RuPd3SiGe3 (Pm)

RuPd3SiGe3 was modelled from IrPd3Ge4 (Pm) by replacing Ir by Ru, then replacing 25% of the Ge by Si in an ordered pattern.

r2SCAN: meta-GGA DFT (VASP), gave the structure
HSE06: hybrid DFT (VASP), at the r2SCAN geometry
PBEsol: plane-wave DFT (VASP), relaxed for itself
PET-MAD-S 1.6: machine-learned potential, relaxed for itself

Computing times, on virtual CPUs of a shared Intel Xeon server
Method | k-points | One run
r2SCAN (VASP) | 7×12×6 | 3.5 min on 4 CPUs
PBEsol (VASP) | 7×12×6 | 3.2 min on 2 CPUs
revTPSS (VASP) | 7×12×6 | 4.8 min on 2 CPUs
HSE06 (VASP) | 6×10×6 | 71 min on 16 CPUs
PET-MAD-S 1.6 | n/a | under 1 s on 1 CPU
One run is the wall time to compute the 8-atom cell from scratch, at fixed geometry with those k-points, plus any analysis of its bands, orbitals and charges, which differs between methods. HSE06 (VASP) takes its exact exchange from every second k-point along each axis.

HSE06 tends to make a metal's bands too wide and its moments too large, so a GGA is often nearer to measurement. The density of states is a broadened average over interpolated bands, and can be 20% or more from the value at the Fermi level itself.

The crystal is monoclinic (Pm). Its primitive cell in POSCAR format:
RuPd3SiGe3
1.0
5.7791 0 0.0021
0 3.3096 0
-0.0041 0 6.4369
Si Ge Pd Ru
1 3 3 1
Direct
0.6911 0 0.2509
0.1795 0 0.6314
0.8189 0.5 0.7617
0.3019 0.5 0.1215
0.5038 0 0.8849
0.9896 0.5 0.3865
0.5055 0.5 0.4816
0.9956 0 0.005

At 0 K, PET-MAD-S 1.6 finds no imaginary vibration in a supercell of 16 atoms. Its r2SCAN energy of mixing from RuPd3Ge4 and RuPd3Si4 in the Pm structure is +10 meV/atom.

Property | Method and value
Formation energy (eV/atom) | r2SCAN gives −0.431, PBEsol gives −0.498, PET-MAD-S 1.6 gives −0.407
Volume per atom (Å³) | r2SCAN gives 15.39, PBEsol gives 15.10, PET-MAD-S 1.6 gives 15.42
Bulk modulus (GPa) | PET-MAD-S 1.6 gives 125
Density of states within 0.4 eV of E_F (states/eV per atom) | r2SCAN gives 0.30, HSE06 gives 0.22, PBEsol gives 0.31

It has no band gap in r2SCAN, and the states at the Fermi level are mainly Ru d and Pd d. It has none in HSE06 either.